Relaxed structures: Ti4AgZn

Films of Ti4AgZn with (110) faces were cut to different thicknesses. Each has the bulk's composition, and bare surfaces. The in-plane lattice was held at the bulk's, and all atoms relaxed.

The (110) surface of Ti4AgZn (P4/mmm), 4.2 Å film, relaxed in r2SCAN:
12
Lattice="11.165 0 0 0 4.2211 0 0 0 15.0806" pbc="T T F"
Zn 5.582 0 5.885
Ti 2.135 0 6.644
Ti 9.03 0 6.644
Ag 0 2.111 6.646
Ti 4.121 2.111 6.725
Ti 7.044 2.111 6.725
Ag 0 0 8.435
Ti 4.121 0 8.355
Ti 7.044 0 8.355
Ti 2.135 2.111 8.437
Ti 9.03 2.111 8.437
Zn 5.582 2.111 9.196

The (110) surface of Ti4AgZn (P4/mmm), 4.2 Å film, relaxed in PBEsol:
12
Lattice="11.1851 0 0 0 4.1614 0 0 0 15.0806" pbc="T T F"
Zn 5.593 0 5.905
Ti 2.136 0 6.637
Ti 9.049 0 6.637
Ag 0 2.081 6.651
Ti 4.107 2.081 6.739
Ti 7.078 2.081 6.739
Ti 4.107 0 8.342
Ti 7.078 0 8.342
Ag 0 0 8.429
Ti 2.136 2.081 8.444
Ti 9.049 2.081 8.444
Zn 5.593 2.081 9.175

The (110) surface of Ti4AgZn (P4/mmm), 6.2 Å film, relaxed in r2SCAN:
18
Lattice="11.165 0 0 0 4.2211 0 0 0 17.1612" pbc="T T F"
Zn 5.582 0 6.226
Ti 3.964 2.111 6.543
Ti 7.201 2.111 6.543
Ag 0 2.111 6.628
Ti 2.036 0 6.693
Ti 9.129 0 6.693
Ag 0 0 8.581
Ti 3.983 0 8.581
Ti 7.182 0 8.581
Ti 2.094 2.111 8.581
Zn 5.582 2.111 8.581
Ti 9.07 2.111 8.581
Ti 2.036 0 10.468
Ti 9.129 0 10.468
Ag 0 2.111 10.534
Ti 3.964 2.111 10.618
Ti 7.201 2.111 10.618
Zn 5.582 0 10.935

The (110) surface of Ti4AgZn (P4/mmm), 6.2 Å film, relaxed in PBEsol:
18
Lattice="11.1851 0 0 0 4.1614 0 0 0 17.1612" pbc="T T F"
Zn 5.593 0 6.328
Ag 0 2.081 6.616
Ti 3.909 2.081 6.595
Ti 7.276 2.081 6.595
Ti 2.028 0 6.678
Ti 9.157 0 6.678
Ag 0 0 8.581
Ti 3.938 0 8.581
Ti 7.247 0 8.581
Ti 2.034 2.081 8.581
Zn 5.593 2.081 8.581
Ti 9.151 2.081 8.581
Ti 2.028 0 10.484
Ti 9.157 0 10.484
Ag 0 2.081 10.545
Ti 3.909 2.081 10.566
Ti 7.276 2.081 10.566
Zn 5.593 0 10.834

The (110) surface of Ti4AgZn (P4/mmm), 8.3 Å film, relaxed in r2SCAN:
24
Lattice="11.165 0 0 0 4.2211 0 0 0 19.2417" pbc="T T F"
Zn 5.582 0 6.312
Ti 3.911 2.111 6.516
Ti 7.254 2.111 6.516
Ti 1.958 0 6.618
Ti 9.207 0 6.618
Ag 0 2.111 6.622
Ti 3.911 0 8.513
Ti 7.254 0 8.513
Ag 0 0 8.621
Ti 2.072 2.111 8.563
Zn 5.582 2.111 8.624
Ti 9.093 2.111 8.563
Zn 5.582 0 10.618
Ag 0 2.111 10.621
Ti 2.072 0 10.678
Ti 9.093 0 10.678
Ti 3.911 2.111 10.729
Ti 7.254 2.111 10.729
Ag 0 0 12.62
Ti 1.958 2.111 12.624
Ti 9.207 2.111 12.624
Ti 3.911 0 12.726
Ti 7.254 0 12.726
Zn 5.582 2.111 12.929

The (110) surface of Ti4AgZn (P4/mmm), 8.3 Å film, relaxed in PBEsol:
24
Lattice="11.1851 0 0 0 4.1614 0 0 0 19.2417" pbc="T T F"
Zn 5.593 0 6.446
Ti 1.959 0 6.617
Ti 9.226 0 6.617
Ag 0 2.081 6.632
Ti 3.859 2.081 6.574
Ti 7.326 2.081 6.574
Ti 3.865 0 8.542
Ti 7.32 0 8.542
Ag 0 0 8.622
Ti 2.026 2.081 8.566
Zn 5.593 2.081 8.622
Ti 9.159 2.081 8.566
Zn 5.593 0 10.62
Ag 0 2.081 10.62
Ti 2.026 0 10.675
Ti 9.159 0 10.675
Ti 3.865 2.081 10.7
Ti 7.32 2.081 10.7
Ag 0 0 12.61
Ti 1.959 2.081 12.625
Ti 9.226 2.081 12.625
Ti 3.859 0 12.667
Ti 7.326 0 12.667
Zn 5.593 2.081 12.795
